Monoclinic Cu2Tl2SSe3 from first principles

Cu2Tl2SSe3 was built from Cu2In2SSe3 (C2; itself made from CuInSe2 by substitution) by replacing In by Tl.

The geometry is from LDA (VASP, 500 eV cutoff) under symmetry constraints. Values from the machine-learned potential PET-OMat-S follow a separate relaxation.

Computing times, on virtual CPUs of a shared server
Method | k-points | One run
LDA (VASP) | 8×8×8 | 3.9 min on 8 CPUs
r2SCAN (VASP) | 8×8×8 | 11 min on 16 CPUs
PET-OMat-S | n/a | under 1 s on 1 CPU
One run is the wall time to compute the 8-atom cell from scratch, at fixed geometry with those k-points, plus any analysis of its bands, orbitals and charges, which differs between methods.

The density of states is a broadened average over interpolated bands, and can be 20% or more from the value at the Fermi level itself. The orbitals' densities at the program's own Fermi level add up to more than the LDA density of states. Two such values in three are over 10% too low, and some by half. The formation energy's elemental references include the S8 molecule.

The crystal is monoclinic (C2). Its primitive cell in extended XYZ format, in Å:
8
Lattice="2.8623 2.8559 5.7527 -2.8623 2.8559 5.7527 0 -5.7199 -0.0043" pbc="T T T"
S 2.401 -0.004 5.751
Cu 0.662 -4.203 1.358
Cu 0.662 4.195 10.143
Se -0.989 2.856 5.753
Se -0.7 -0.309 8.62
Se -0.7 0.301 2.881
Tl 0.763 1.407 7.18
Tl 0.763 -1.416 4.322

Method | Formation energy (eV/atom) | Volume per atom (Å³) | Bulk modulus (GPa) | Density of states at E_F (states/eV per atom)
LDA | −0.234 | 23.54 | n/a | 0.08
PET-OMat-S | −0.233 | 25.60 | 49 | n/a

It has no band gap in LDA, and the states at the Fermi level are mainly Se p and Cu d.

At 0 K, PET-OMat-S finds no imaginary vibration in a supercell of 64 atoms.